Relaxed structures: Co2Ni2GeSi3

In Co2Ni2GeSi3, one Co atom in 8 (10-fold site) was replaced by Fe, Ir or Pt. All runs used one cell of 32 atoms, in which the atoms and the lattice relaxed.

Co2Ni2GeSi3 (Pm), relaxed in PBEsol:
{"group": "Pm", "cell": {"a": 5.209, "b": 3.169, "c": 5.775, "beta": 90.04}, "sites": [["Co", "1b", 0.4948, 0.5, 0.3091], ["Co", "1b", 0.9907, 0.5, 0.1988], ["Ge", "1b", 0.3157, 0.5, 0.9296], ["Ni", "1a", 0.5102, 0, 0.6845], ["Ni", "1a", 0.9953, 0, 0.805], ["Si", "1a", 0.1865, 0, 0.4205], ["Si", "1a", 0.6901, 0, 0.0866], ["Si", "1b", 0.8168, 0.5, 0.566]]}

Co2Ni2GeSi3 (Pm), relaxed in HSE12s:
{"group": "Pm", "cell": {"a": 5.118, "b": 3.218, "c": 5.722, "beta": 90.03}, "sites": [["Co", "1b", 0.0065, 0.5, 0.2085], ["Co", "1b", 0.5026, 0.5, 0.3001], ["Ge", "1b", 0.6839, 0.5, 0.9264], ["Ni", "1a", 0.0049, 0, 0.8097], ["Ni", "1a", 0.4915, 0, 0.6784], ["Si", "1a", 0.3107, 0, 0.0917], ["Si", "1a", 0.8155, 0, 0.4165], ["Si", "1b", 0.1844, 0.5, 0.5687]]}

Co2Ni2GeSi3 (Pm), relaxed in HSE06:
{"group": "Pm", "cell": {"a": 5.132, "b": 3.232, "c": 5.74, "beta": 90.02}, "sites": [["Co", "1b", 0.0074, 0.5, 0.2058], ["Co", "1b", 0.5036, 0.5, 0.3026], ["Ge", "1b", 0.6839, 0.5, 0.9267], ["Ni", "1a", 0.0047, 0, 0.8079], ["Ni", "1a", 0.4913, 0, 0.6804], ["Si", "1a", 0.3102, 0, 0.0922], ["Si", "1a", 0.8148, 0, 0.4157], ["Si", "1b", 0.1842, 0.5, 0.5686]]}

Fe substituting for Co (10-fold site) in Co2Ni2GeSi3 (Pm), 1 in 8, spin-polarized, relaxed in PBEsol:
32
Lattice="-5.238 0 -5.801 5.2462 0 -5.8085 5.2421 -6.2625 -0.0037" pbc="T T T"
Co 2.603 -4.697 -9.823
Co 2.603 -1.498 -9.814
Si 6.21 -6.252 -9.153
Si 1.002 -3.12 -9.163
Si 4.277 -4.697 -8.336
Si -0.955 -1.578 -8.335
Ni 2.683 -3.132 -7.648
Ni -2.559 0 -7.644
Ni 2.674 -0.001 -7.623
Ni -0.025 -3.138 -6.934
Ni 5.224 -3.128 -6.949
Ni -0.018 -0.003 -6.945
Ge 1.655 -4.697 -6.192
Ge 6.906 -4.697 -6.207
Ge 1.657 -1.576 -6.206
Si 3.638 -6.238 -5.337
Si 3.638 -3.156 -5.337
Si -1.63 -3.109 -5.303
Si 3.612 -0.022 -5.306
Co -0.044 -1.561 -4.655
Co 5.198 -1.571 -4.659
Co -0.071 -4.697 -4.65
Co 5.225 -4.697 -4.649
Fe 2.59 -4.697 -4.004
Co 2.599 -1.633 -4.009
Si 0.998 -0.012 -3.358
Si 0.964 -3.141 -3.344
Si 4.283 -4.697 -2.536
Si -0.959 -1.553 -2.53
Ni 2.67 -3.13 -1.819
Ni 5.213 -6.256 -1.133
Ge 1.653 -1.555 -0.401

Fe substituting for Co (10-fold site) in Co2Ni2GeSi3 (Pm), 1 in 8, spin-polarized, relaxed in HSE12s (doubtful):
32
Lattice="-5.4718 0 -5.835 5.4882 0 -5.8495 5.48 -6.1199 -0.0073" pbc="T T T"
Co 2.704 -4.59 -9.893
Co 2.716 -1.561 -9.893
Si 1.03 -3.059 -9.132
Si 1.038 -0.018 -9.149
Si 4.493 -4.59 -8.361
Si -0.993 -1.53 -8.355
Si 4.487 -1.53 -8.362
Ni 2.84 -6.117 -7.703
Ni 2.84 -3.063 -7.703
Ni 2.837 -0.019 -7.711
Ni 5.461 -3.053 -6.978
Ni -0.019 -0.007 -6.971
Ni -0.014 -3.043 -6.949
Ge 1.723 -4.59 -6.281
Ge 7.199 -4.59 -6.336
Ge 1.724 -1.526 -6.293
Si 3.771 -3.015 -5.454
Si 9.261 -6.111 -5.438
Si -1.699 -3.069 -5.423
Si -1.709 -0.045 -5.447
Co -0.046 -4.59 -4.666
Co 5.403 -4.59 -4.689
Co -0.042 -1.53 -4.671
Co 5.438 -1.53 -4.679
Co 2.707 -1.499 -4.051
Fe 2.762 -4.59 -4.009
Si 1.03 -3.042 -3.307
Si 1.022 -0.001 -3.289
Si 4.495 -4.59 -2.434
Ni 2.829 -3.041 -1.869
Ni -0.022 -0.017 -1.107
Ge 1.716 -1.534 -0.451

Ir substituting for Co (10-fold site) in Co2Ni2GeSi3 (Pm), 1 in 8, relaxed in PBEsol:
32
Lattice="-5.2358 0 -5.8064 5.2488 0 -5.8183 5.2423 -6.3534 -0.0059" pbc="T T T"
Co 2.61 -4.765 -9.826
Co 2.602 -1.545 -9.828
Si 1.008 -3.164 -9.194
Si 0.933 -0.03 -9.144
Si 4.281 -4.765 -8.335
Si -0.961 -1.608 -8.348
Ni 2.689 -3.159 -7.663
Ni -2.553 -0.018 -7.657
Ni 2.675 -0.02 -7.611
Ni 5.241 -3.161 -6.973
Ni -0.002 -0.015 -6.967
Ni -0.027 -3.134 -6.931
Ge 1.609 -4.765 -6.309
Ge 6.909 -4.765 -6.216
Ge 1.666 -1.596 -6.208
Si 3.653 -3.133 -5.391
Si -1.589 -0.044 -5.385
Si -1.626 -3.167 -5.289
Si 3.616 -0.01 -5.295
Co -0.068 -4.765 -4.654
Co -0.043 -1.585 -4.661
Co 5.199 -1.592 -4.667
Co 5.236 -4.765 -4.648
Ir 2.609 -4.765 -4.011
Co 2.595 -1.632 -4.016
Si 1.001 -0.013 -3.381
Si 0.926 -3.146 -3.332
Si 4.353 -4.765 -2.456
Si -0.968 -1.569 -2.536
Ni 2.668 -3.157 -1.799
Ni -0.034 -0.043 -1.119
Ge 1.659 -1.581 -0.396

Ir substituting for Co (10-fold site) in Co2Ni2GeSi3 (Pm), 1 in 8, relaxed in HSE12s:
32
Lattice="-5.1541 0 -5.7534 5.1578 0 -5.757 5.1559 -6.4642 -0.0018" pbc="T T T"
Co 2.573 -4.848 -9.781
Co 2.568 -1.602 -9.781
Si 0.976 -3.227 -9.126
Si 0.903 -0.014 -9.075
Si 4.187 -4.848 -8.243
Si -0.949 -1.635 -8.24
Ni 2.63 -3.2 -7.617
Ni -2.526 -0.032 -7.615
Ni 2.614 -0.026 -7.569
Ni 5.147 -6.456 -6.868
Ni 5.147 -3.24 -6.868
Ni -0.034 -3.215 -6.836
Ge 1.589 -4.848 -6.277
Ge 6.801 -4.848 -6.171
Ge 1.622 -1.616 -6.165
Si 3.581 -3.164 -5.299
Si -1.575 -0.068 -5.297
Si -1.61 -3.223 -5.216
Si 3.546 -0.009 -5.218
Co -0.062 -4.848 -4.563
Co -0.03 -1.617 -4.552
Co 5.126 -1.615 -4.554
Co 5.166 -4.848 -4.548
Ir 2.575 -4.848 -4.019
Co 2.566 -1.63 -4.026
Si 0.974 -0.005 -3.371
Si 0.901 -3.218 -3.32
Si -0.951 -1.597 -2.485
Si 4.279 -4.848 -2.429
Ni 2.613 -3.206 -1.814
Ni -0.036 -0.017 -1.08
Ge 1.62 -1.616 -0.409

Ir substituting for Co (10-fold site) in Co2Ni2GeSi3 (Pm), 1 in 8, relaxed in HSE06:
32
Lattice="-5.1709 0 -5.7695 5.1773 0 -5.7754 5.1741 -6.4819 -0.003" pbc="T T T"
Co 2.579 -4.861 -9.792
Co 2.574 -1.605 -9.796
Si 0.985 -3.235 -9.158
Si 0.912 -0.02 -9.107
Si 4.206 -4.861 -8.267
Si -0.95 -1.64 -8.27
Ni 2.642 -3.207 -7.63
Ni -2.532 -0.034 -7.627
Ni 2.628 -0.028 -7.583
Ni 5.167 -6.478 -6.9
Ni -0.032 -3.22 -6.865
Ni 5.167 -3.245 -6.9
Ge 1.595 -4.861 -6.29
Ge 6.826 -4.861 -6.189
Ge 1.632 -1.622 -6.181
Si 3.597 -3.181 -5.315
Si -1.577 -0.06 -5.312
Si -1.609 -3.234 -5.227
Si 3.565 -0.007 -5.23
Co -0.064 -4.861 -4.59
Co 5.179 -4.861 -4.578
Co -0.035 -1.619 -4.585
Co 5.139 -1.622 -4.588
Ir 2.58 -4.861 -4.017
Co 2.571 -1.635 -4.024
Si 0.981 -0.006 -3.385
Si 0.908 -3.221 -3.335
Si -0.953 -1.601 -2.497
Si 4.293 -4.861 -2.435
Ni 2.624 -3.213 -1.81
Ni -0.036 -0.021 -1.093
Ge 1.628 -1.619 -0.408

Pt substituting for Co (10-fold site) in Co2Ni2GeSi3 (Pm), 1 in 8, relaxed in PBEsol:
32
Lattice="-5.2306 0 -5.7887 5.2415 0 -5.7986 5.2361 -6.4015 -0.0049" pbc="T T T"
Co 2.61 -4.801 -9.784
Co 2.593 -1.611 -9.798
Si 0.99 -3.2 -9.164
Si 0.927 -0.061 -9.118
Si 4.298 -4.801 -8.299
Si -0.978 -1.614 -8.323
Ni 2.686 -3.201 -7.63
Ni -2.55 0.001 -7.625
Ni 2.673 -0.006 -7.596
Ni 5.238 -3.164 -6.949
Ni -0.03 -3.123 -6.908
Ni 0.002 -0.037 -6.944
Ge 1.574 -4.801 -6.325
Ge 6.888 -4.801 -6.2
Ge -3.559 -1.599 -6.189
Ge 1.677 -1.601 -6.193
Si 3.643 -3.126 -5.369
Si -1.593 -0.075 -5.364
Si 8.856 -6.392 -5.279
Si -1.616 -3.21 -5.269
Co -0.044 -1.592 -4.65
Co 5.192 -1.609 -4.655
Co -0.043 -4.801 -4.64
Co 5.209 -4.801 -4.639
Pt 2.612 -4.801 -3.991
Co 2.587 -1.589 -4.004
Si 0.985 -0.001 -3.37
Si 0.922 -3.14 -3.324
Si -0.983 -1.587 -2.529
Si 4.37 -4.801 -2.41
Ni 2.668 -3.195 -1.802
Ni -0.035 -0.078 -1.114

Pt substituting for Co (10-fold site) in Co2Ni2GeSi3 (Pm), 1 in 8, relaxed in HSE12s:
32
Lattice="-5.1242 0 -5.7055 5.128 0 -5.7091 5.1261 -6.5741 -0.0018" pbc="T T T"
Co 2.56 -4.931 -9.691
Co 2.547 -1.648 -9.699
Si 0.959 -3.286 -9.062
Si 0.88 -0.043 -9.001
Si 4.186 -4.931 -8.156
Si -0.957 -1.663 -8.162
Si 4.17 -1.624 -8.163
Ni 2.622 -3.274 -7.55
Ni -2.504 -0.013 -7.548
Ni 2.605 -0.011 -7.52
Ni 5.127 -3.281 -6.807
Ni -0.03 -3.241 -6.77
Ni 0.001 -0.007 -6.805
Ge 1.551 -4.931 -6.274
Ge 6.76 -4.931 -6.134
Ge 1.624 -1.638 -6.133
Si 3.558 -3.19 -5.255
Si -1.568 -0.097 -5.254
Si 8.655 -6.573 -5.156
Si -1.597 -3.288 -5.152
Co -0.042 -4.931 -4.526
Co 5.119 -4.931 -4.513
Co -0.034 -1.638 -4.52
Co 5.092 -1.649 -4.522
Pt 2.563 -4.931 -3.984
Co 2.545 -1.639 -3.992
Si 0.957 -0.001 -3.354
Si 0.878 -3.244 -3.294
Si 4.281 -4.931 -2.362
Ni 2.603 -3.276 -1.812
Ni -0.032 -0.046 -1.062
Ge 1.623 -1.649 -0.426

Pt substituting for Co (10-fold site) in Co2Ni2GeSi3 (Pm), 1 in 8, relaxed in HSE06:
32
Lattice="-5.13 0 -5.7147 5.1334 0 -5.718 5.1317 -6.62 -0.0016" pbc="T T T"
Co 2.556 -4.965 -9.692
Co 2.543 -1.658 -9.703
Si 0.963 -3.308 -9.085
Si 0.885 -0.048 -9.026
Si 4.192 -4.965 -8.163
Si -0.958 -1.675 -8.174
Si 4.174 -1.635 -8.175
Ni 2.625 -3.297 -7.553
Ni -2.507 -0.013 -7.551
Ni 2.609 -0.011 -7.523
Ni -0.027 -3.263 -6.79
Ni 5.133 -3.3 -6.827
Ni 0.001 -0.01 -6.825
Ge 1.553 -4.965 -6.279
Ge 6.765 -4.965 -6.144
Ge 1.629 -1.651 -6.145
Si 3.564 -3.221 -5.254
Si -1.567 -0.089 -5.252
Si 8.67 -6.616 -5.155
Si -1.593 -3.314 -5.152
Co -0.047 -4.965 -4.544
Co 5.118 -4.965 -4.533
Co 5.092 -1.661 -4.545
Co -0.04 -1.649 -4.543
Pt 2.559 -4.965 -3.976
Co 2.542 -1.652 -3.987
Si 0.961 -0.002 -3.369
Si 0.883 -3.262 -3.309
Si 4.284 -4.965 -2.361
Ni 2.608 -3.299 -1.807
Ni -0.029 -0.047 -1.073
Ge 1.628 -1.659 -0.429
